Computed properties of BaCdPt2O6 (Amm2)

BaCdPt2O6 was derived from CaPtO3 (Cmcm) by replacing 50% of the Ca by Ba in an ordered pattern, then replacing Ca by Cd.

r2SCAN: meta-GGA DFT (our DFT code), gave the structure
HSE06: hybrid DFT (Quantum ESPRESSO), at the r2SCAN geometry
PBEsol: plane-wave DFT (our DFT code), relaxed for itself

Computing times, on virtual CPUs of a shared AMD EPYC server
Method | k-points | One run
r2SCAN (our DFT code) | 8×8×3 | 79 s on 1 CPU
PBEsol (our DFT code) | 8×8×3 | 54 s on 1 CPU
r2SCAN (our DFT code, second run) | 8×8×3 | 41 s on 1 CPU
TASK (VASP) | 8×8×3 | not given
HSE06 (Quantum ESPRESSO) | 4×4×2 | not given
DD-r2SCANH (VASP) | 4×4×2 | not given
One run is the wall time to compute the 10-atom cell from scratch, at fixed geometry with those k-points, plus any analysis of its bands, orbitals and charges, which differs between methods. One run of DD-r2SCANH (VASP) leaves out the run for its permittivity.

The HSE06 k-mesh misses a band edge, which was reached by a step of 0.17 eV along the r2SCAN bands. Spin-orbit coupling is left out of the properties listed below, though the crystal holds Pt.

Property | r2SCAN | HSE06 | PBEsol
Band gap (eV) | 1.10 | 2.29 | 0.71
Formation energy (eV/atom) | −1.219 | n/a | −1.119
Volume per atom (Å³) | 12.59 | n/a | 12.43
Mean static permittivity | 16.5 | n/a | n/a
Harmonic-mean electron mass (m_e) | 1.032 | n/a | 1.183
Long-wavelength refractive index | 2.79 | n/a | n/a

In r2SCAN the gap is indirect; the valence edge is mainly O p and Pt d; the conduction edge is mainly Pt d and O p.

At 0 K, r2SCAN finds no imaginary vibration at the zone centre, though PBEsol finds it unstable against strain.

The crystal is orthorhombic, Amm2 (No. 38), with a = 7.607 Å, b = 3.196 Å, c = 10.359 Å. Its sites are O 2b (1/2, 0, 0.9390), 2a (0, 0, 0.0773), 4c (0.195, 0, 0.3777), 4c (0.275, 0, 0.6197); Ba 2b (1/2, 0, 0.2473); Cd 2a (0, 0, 0.7407); Pt 4c (0.240, 0, 0.0005). Ba has 8 O at 2.55 to 2.69 Å; Cd has 8 O at 2.33 to 2.60 Å; Pt has 6 O at 1.99 to 2.08 Å.